Crystal record: Mn2Nb2O7 (C2/m)

This crystal was built from Mn2V2O7 (C2/m) by replacing V by Nb.

We optimised the atoms and lattice with plane-wave PBEsol, keeping the symmetry. We then ran r2SCAN+rVV10 on the result. For comparison we relaxed it with the machine-learned potential MACE-MPA-0.

Computing times, on virtual CPUs of a shared Intel Xeon (Granite Rapids) server
Method | k-points | One run
PBEsol | 5×5×5 | 88 s on 2 CPUs
r2SCAN+rVV10 | 5×5×5 | 3.1 min on 2 CPUs
MACE-MPA-0 | n/a | under 1 s on 1 CPU
One run is the wall time to compute the 11-atom cell from scratch, at fixed geometry with those k-points, plus any analysis of its bands, orbitals and charges, which differs between methods.

The formation energy's elemental references include antiferromagnetic fcc Mn. Bulk Mn2Nb2O7 was computed with parallel spins. At its relaxed geometry under PBEsol, the lower of two antiparallel starts ends about 15 meV per magnetic atom lower, so the moment, gap and stability given are not the ground state's.

The crystal is monoclinic (C2/m). Its primitive cell in JSON:
{"lattice_angstrom": [[3.3179, -4.3955, -0.0162], [3.3179, 4.3955, -0.0162], [-1.0858, 0.0, 5.2144]], "species": ["O", "O", "O", "O", "O", "O", "O", "Nb", "Nb", "Mn", "Mn"], "fractional": [[0.5, 0.5, 0.5], [0.1015, 0.4528, 0.7988], [0.5472, 0.8985, 0.2012], [0.4528, 0.1015, 0.7988], [0.8985, 0.5472, 0.2012], [0.06, 0.06, 0.2757], [0.94, 0.94, 0.7243], [0.7534, 0.7534, 0.3928], [0.2466, 0.2466, 0.6072], [0.1881, 0.8119, 0.0], [0.8119, 0.1881, 0.0]]}

Band gap (eV): PBEsol gives 0.97, r2SCAN+rVV10 gives 1.47
Formation energy (eV/atom): PBEsol gives −2.186
Spin moment per atom (μB): PBEsol gives 0.91, r2SCAN+rVV10 gives 0.91
Volume per atom (Å³): PBEsol gives 13.81, MACE-MPA-0 gives 14.83

In PBEsol the valence edge is mainly Mn d and O p; the conduction edge is mainly Nb d.

At 0 K, PBEsol finds no imaginary vibration at the zone centre.